Relaxed structures: MoCrS2Se2

Biaxial strain was applied to MoCrS2Se2 in the (0001) plane. Positive strain is tensile. The atoms and the rest of the lattice relaxed, so that the only stress is the imposed one.

MoCrS2Se2 (P3m1), -2.4% biaxial strain in the (0001) plane, relaxed in rev-vdW-DF2 (VASP):
{"group": "P3m1", "cell": {"a": 3.107, "c": 12.883}, "sites": [["Cr", "1a", 0, 0, 0.2638], ["Mo", "1a", 0, 0, 0.7363], ["S", "1b", "1/3", "2/3", 0.6139], ["S", "1c", "2/3", "1/3", 0.3746], ["Se", "1b", "1/3", "2/3", 0.8731], ["Se", "1c", "2/3", "1/3", 0.1383]]}

MoCrS2Se2 (P3m1), -1.2% biaxial strain in the (0001) plane, relaxed in rev-vdW-DF2 (VASP):
{"group": "P3m1", "cell": {"a": 3.145, "c": 12.764}, "sites": [["Cr", "1a", 0, 0, 0.2641], ["Mo", "1a", 0, 0, 0.7361], ["S", "1b", "1/3", "2/3", 0.6135], ["S", "1c", "2/3", "1/3", 0.3751], ["Se", "1b", "1/3", "2/3", 0.8729], ["Se", "1c", "2/3", "1/3", 0.1383]]}

MoCrS2Se2 (P3m1), +1.2% biaxial strain in the (0001) plane, relaxed in rev-vdW-DF2 (VASP):
{"group": "P3m1", "cell": {"a": 3.221, "c": 12.465}, "sites": [["Cr", "1a", 0, 0, 0.2657], ["Mo", "1a", 0, 0, 0.7345], ["S", "1b", "1/3", "2/3", 0.6114], ["S", "1c", "2/3", "1/3", 0.3774], ["Se", "1b", "1/3", "2/3", 0.8724], ["Se", "1c", "2/3", "1/3", 0.1386]]}

MoCrS2Se2 (P3m1), +2.4% biaxial strain in the (0001) plane, relaxed in rev-vdW-DF2 (VASP):
{"group": "P3m1", "cell": {"a": 3.259, "c": 12.328}, "sites": [["Cr", "1a", 0, 0, 0.266], ["Mo", "1a", 0, 0, 0.7342], ["S", "1b", "1/3", "2/3", 0.6108], ["S", "1c", "2/3", "1/3", 0.3781], ["Se", "1b", "1/3", "2/3", 0.8725], ["Se", "1c", "2/3", "1/3", 0.1383]]}

MoCrS2Se2 (P3m1), +2.4% biaxial strain in the (0001) plane, other dimensions held, relaxed in rev-vdW-DF2 (VASP):
{"group": "P3m1", "cell": {"a": 3.259, "c": 12.633}, "sites": [["Cr", "1a", 0, 0, 0.2663], ["Mo", "1a", 0, 0, 0.7339], ["S", "1b", "1/3", "2/3", 0.6133], ["S", "1c", "2/3", "1/3", 0.376], ["Se", "1b", "1/3", "2/3", 0.869], ["Se", "1c", "2/3", "1/3", 0.1415]]}
